Relaxed structures: V2FeIr3

In V2FeIr3, every V atom was replaced by Nb, Hf or Ta. Each began in the structure of V2FeIr3, and the atoms and the lattice relaxed within its symmetry.

V2FeIr3 (Cmmm), spin-polarized, relaxed in PBEsol:
{"group": "Cmmm", "cell": {"a": 3.764, "b": 11.422, "c": 3.633}, "sites": [["Fe", "2a", 0, 0, 0], ["Ir", "2c", 0, 0.5, 0.5], ["Ir", "4j", 0, 0.165, 0.5], ["V", "4i", 0, 0.3417, 0]]}

Nb2FeIr3 (Cmmm), spin-polarized, relaxed in PBEsol:
{"group": "Cmmm", "cell": {"a": 3.831, "b": 11.812, "c": 3.82}, "sites": [["Fe", "2a", 0, 0, 0], ["Ir", "2c", 0, 0.5, 0.5], ["Ir", "4j", 0, 0.1629, 0.5], ["Nb", "4i", 0, 0.3467, 0]]}

Ta2FeIr3 (Cmmm), relaxed in PBEsol:
{"group": "Cmmm", "cell": {"a": 3.834, "b": 11.829, "c": 3.815}, "sites": [["Fe", "2a", 0, 0, 0], ["Ir", "2c", 0, 0.5, 0.5], ["Ir", "4j", 0, 0.1631, 0.5], ["Ta", "4i", 0, 0.3468, 0]]}

Ta2FeIr3 (Cmmm), held on the lattice of V2FeIr3, relaxed in r2SCAN:
{"group": "Cmmm", "cell": {"a": 3.859, "b": 11.622, "c": 3.614}, "sites": [["Fe", "2a", 0, 0, 0], ["Ir", "2c", 0, 0.5, 0.5], ["Ir", "4j", 0, 0.1634, 0.5], ["Ta", "4i", 0, 0.3452, 0]]}

Ta2FeIr3 (Cmmm), held on the lattice of V2FeIr3, relaxed in PBEsol:
{"group": "Cmmm", "cell": {"a": 3.764, "b": 11.423, "c": 3.632}, "sites": [["Fe", "2a", 0, 0, 0], ["Ir", "2c", 0, 0.5, 0.5], ["Ir", "4j", 0, 0.1631, 0.5], ["Ta", "4i", 0, 0.3449, 0]]}
